Magnetic moments of EuReC4 (Pbam)

The starting structure is that of LuFeB4 (Pbam), with Lu replaced by Eu, Fe replaced by Re, and B replaced by C.

VASP relaxed the atoms and the lattice in PBE+U, with PBE PAW potentials (C, Eu, Re), a 520 eV cutoff, Gaussian smearing of 0.1 eV, U = 6 eV on Eu f and 4×2×9 k-points along the computed cell's own vectors. The spins are collinear and spin–orbit coupling is left out, so no moment has an orbital part. An atom's moment is the part within a sphere round it, so the atoms' moments needn't add up to the cell's. In a test, a search of spin orders like the one below ended with antiparallel spins for three in four known antiferromagnets, and with parallel ones for seven in eight ferromagnets.

Computing times, on virtual CPUs of a shared server
Method | k-points | Work | Runs | Total CPU time
PBE+U (VASP) | 4×2×9 | 1 cell of 24 atoms, relaxed | 9 | 25 h
A total includes any relaxation, mostly from another method's geometry, and further runs for band edges, spin states, other properties or references, whose cells and meshes can differ.

The atoms moved far, or the cell changed much in shape, as it relaxed. So its bonds may not be those of the starting structure. The PBE+U formation energy is against the pure elements, each relaxed by the same method, and has no fitted corrections. In a test on known compounds, such values lay typically 0.05 eV per atom from measured enthalpies, and over 0.18 in one case of ten.

Property | Method and value
Net spin moment of the 24-atom cell | PBE+U gives 0.00 μB
Formation energy | PBE+U gives 0.536 eV/atom
Volume | PBE+U gives 11.10 Å³ per atom

In PBE+U the state given has antiparallel spins that cancel, and no gap or one of under 0.1 eV. Its spins started with sizes of 7 μB on Eu. The crystal was first relaxed from a start with parallel spins, and two other patterns of signs were then tried at that geometry. The lower lay 6 meV per atom of Eu below the first state, so it was relaxed in its turn and is the one given. The first had parallel spins, with a net moment of 28.33 μB for this cell. So small a difference leaves the true order open. The relaxation kept the symmetry of the atoms and their starting spins. Any distortions of under 0.02 Å were then averaged out.

As the formation energy is positive, the crystal is unstable against its elements in this method.

The crystal is orthorhombic (Pbam). Its 24-atom cell in fractional coordinates:
a, b, c = 7.286, 12.457, 2.934 Å; α, β, γ = 90°, 90°, 90°
C 0.9681 0.2553 0.5
C 0.0319 0.7447 0.5
C 0.4681 0.2447 0.5
C 0.5319 0.7553 0.5
C 0.9447 0.0452 0.5
C 0.0553 0.9548 0.5
C 0.4447 0.4548 0.5
C 0.5553 0.5452 0.5
C 0.0443 0.4543 0.5
C 0.9557 0.5457 0.5
C 0.5443 0.0457 0.5
C 0.4557 0.9543 0.5
C 0.0985 0.3452 0.5
C 0.9015 0.6548 0.5
C 0.5985 0.1548 0.5
C 0.4015 0.8452 0.5
Eu 0.7523 0.3994 0
Eu 0.2477 0.6006 0
Eu 0.2523 0.1006 0
Eu 0.7477 0.8994 0
Re 0.8442 0.155 0
Re 0.1558 0.845 0
Re 0.3442 0.345 0
Re 0.6558 0.655 0

Spin moments in μB, in the same order of atoms:
PBE+U: −0.01 0.01 0.01 −0.01 0.00 0.00 0.00 0.00 0.00 0.00 0.00 0.00 0.00 0.00 0.00 0.00 6.73 −6.73 −6.73 6.73 0.00 0.00 0.00 0.00